Relaxed structures: AgAlO2

A uniaxial stress strained AgAlO2 along [0001]. Positive strain is tensile. The atoms and the rest of the lattice relaxed, so that the only stress is the imposed one.

AgAlO2 (P63/mmc), +1% uniaxial strain along [0001], relaxed in r2SCAN (our DFT code):
{"group": "P6_3/mmc", "cell": {"a": 2.875, "c": 12.383}, "sites": [["Ag", "2c", "1/3", "2/3", 0.25], ["Al", "2a", 0, 0, 0], ["O", "4f", "1/3", "2/3", 0.0779]]}

AgAlO2 (P63/mmc), +1% uniaxial strain along [0001], relaxed in PBEsol (VASP):
{"group": "P6_3/mmc", "cell": {"a": 2.877, "c": 12.302}, "sites": [["Ag", "2c", "1/3", "2/3", 0.25], ["Al", "2a", 0, 0, 0], ["O", "4f", "1/3", "2/3", 0.0786]]}

AgAlO2 (P63/mmc), +1% uniaxial strain along [0001], relaxed in PBEsol+D3(BJ) (our DFT code):
{"group": "P6_3/mmc", "cell": {"a": 2.852, "c": 12.252}, "sites": [["Ag", "2c", "1/3", "2/3", 0.25], ["Al", "2a", 0, 0, 0], ["O", "4f", "1/3", "2/3", 0.0789]]}

AgAlO2 (P63/mmc), +1% uniaxial strain along [0001], relaxed in MS-PBEl (VASP):
{"group": "P6_3/mmc", "cell": {"a": 2.898, "c": 12.415}, "sites": [["Ag", "2c", "1/3", "2/3", 0.25], ["Al", "2a", 0, 0, 0], ["O", "4f", "1/3", "2/3", 0.0779]]}

AgAlO2 (P63/mmc), +1% uniaxial strain along [0001], relaxed in LDA (SIESTA):
{"group": "P6_3/mmc", "cell": {"a": 2.854, "c": 12.217}, "sites": [["Ag", "2c", "1/3", "2/3", 0.25], ["Al", "2a", 0, 0, 0], ["O", "4f", "1/3", "2/3", 0.0788]]}

AgAlO2 (P63/mmc), +2% uniaxial strain along [0001], relaxed in r2SCAN (our DFT code):
{"group": "P6_3/mmc", "cell": {"a": 2.872, "c": 12.506}, "sites": [["Ag", "2c", "1/3", "2/3", 0.25], ["Al", "2a", 0, 0, 0], ["O", "4f", "1/3", "2/3", 0.0778]]}

AgAlO2 (P63/mmc), +2% uniaxial strain along [0001], relaxed in PBEsol (VASP):
{"group": "P6_3/mmc", "cell": {"a": 2.872, "c": 12.424}, "sites": [["Ag", "2c", "1/3", "2/3", 0.25], ["Al", "2a", 0, 0, 0], ["O", "4f", "1/3", "2/3", 0.0786]]}

AgAlO2 (P63/mmc), +2% uniaxial strain along [0001], relaxed in PBEsol+D3(BJ) (our DFT code):
{"group": "P6_3/mmc", "cell": {"a": 2.848, "c": 12.373}, "sites": [["Ag", "2c", "1/3", "2/3", 0.25], ["Al", "2a", 0, 0, 0], ["O", "4f", "1/3", "2/3", 0.0789]]}

AgAlO2 (P63/mmc), +2% uniaxial strain along [0001], relaxed in MS-PBEl (VASP):
{"group": "P6_3/mmc", "cell": {"a": 2.894, "c": 12.538}, "sites": [["Ag", "2c", "1/3", "2/3", 0.25], ["Al", "2a", 0, 0, 0], ["O", "4f", "1/3", "2/3", 0.0778]]}

AgAlO2 (P63/mmc), +2% uniaxial strain along [0001], relaxed in LDA (SIESTA):
{"group": "P6_3/mmc", "cell": {"a": 2.85, "c": 12.338}, "sites": [["Ag", "2c", "1/3", "2/3", 0.25], ["Al", "2a", 0, 0, 0], ["O", "4f", "1/3", "2/3", 0.0788]]}

AgAlO2 (P63/mmc), +3% uniaxial strain along [0001], relaxed in r2SCAN (our DFT code):
{"group": "P6_3/mmc", "cell": {"a": 2.868, "c": 12.628}, "sites": [["Ag", "2c", "1/3", "2/3", 0.25], ["Al", "2a", 0, 0, 0], ["O", "4f", "1/3", "2/3", 0.0777]]}

AgAlO2 (P63/mmc), +3% uniaxial strain along [0001], relaxed in PBEsol (VASP):
{"group": "P6_3/mmc", "cell": {"a": 2.868, "c": 12.546}, "sites": [["Ag", "2c", "1/3", "2/3", 0.25], ["Al", "2a", 0, 0, 0], ["O", "4f", "1/3", "2/3", 0.0786]]}

AgAlO2 (P63/mmc), +3% uniaxial strain along [0001], relaxed in PBEsol+D3(BJ) (our DFT code):
{"group": "P6_3/mmc", "cell": {"a": 2.844, "c": 12.495}, "sites": [["Ag", "2c", "1/3", "2/3", 0.25], ["Al", "2a", 0, 0, 0], ["O", "4f", "1/3", "2/3", 0.0789]]}

AgAlO2 (P63/mmc), +3% uniaxial strain along [0001], relaxed in MS-PBEl (VASP):
{"group": "P6_3/mmc", "cell": {"a": 2.891, "c": 12.661}, "sites": [["Ag", "2c", "1/3", "2/3", 0.25], ["Al", "2a", 0, 0, 0], ["O", "4f", "1/3", "2/3", 0.0777]]}

AgAlO2 (P63/mmc), +3% uniaxial strain along [0001], relaxed in LDA (SIESTA):
{"group": "P6_3/mmc", "cell": {"a": 2.846, "c": 12.459}, "sites": [["Ag", "2c", "1/3", "2/3", 0.25], ["Al", "2a", 0, 0, 0], ["O", "4f", "1/3", "2/3", 0.0788]]}

AgAlO2 (P63/mmc), +3% uniaxial strain along [0001], other dimensions held, relaxed in r2SCAN (our DFT code):
{"group": "P6_3/mmc", "cell": {"a": 2.88, "c": 12.628}, "sites": [["Ag", "2c", "1/3", "2/3", 0.25], ["Al", "2a", 0, 0, 0], ["O", "4f", "1/3", "2/3", 0.0775]]}

AgAlO2 (P63/mmc), +3% uniaxial strain along [0001], other dimensions held, relaxed in PBEsol (VASP):
{"group": "P6_3/mmc", "cell": {"a": 2.882, "c": 12.546}, "sites": [["Ag", "2c", "1/3", "2/3", 0.25], ["Al", "2a", 0, 0, 0], ["O", "4f", "1/3", "2/3", 0.0784]]}

AgAlO2 (P63/mmc), +3% uniaxial strain along [0001], other dimensions held, relaxed in PBEsol+D3(BJ) (our DFT code):
{"group": "P6_3/mmc", "cell": {"a": 2.857, "c": 12.495}, "sites": [["Ag", "2c", "1/3", "2/3", 0.25], ["Al", "2a", 0, 0, 0], ["O", "4f", "1/3", "2/3", 0.0787]]}

AgAlO2 (P63/mmc), +3% uniaxial strain along [0001], other dimensions held, relaxed in MS-PBEl (VASP):
{"group": "P6_3/mmc", "cell": {"a": 2.903, "c": 12.661}, "sites": [["Ag", "2c", "1/3", "2/3", 0.25], ["Al", "2a", 0, 0, 0], ["O", "4f", "1/3", "2/3", 0.0775]]}

AgAlO2 (P63/mmc), +3% uniaxial strain along [0001], other dimensions held, relaxed in LDA (SIESTA):
{"group": "P6_3/mmc", "cell": {"a": 2.859, "c": 12.459}, "sites": [["Ag", "2c", "1/3", "2/3", 0.25], ["Al", "2a", 0, 0, 0], ["O", "4f", "1/3", "2/3", 0.0786]]}
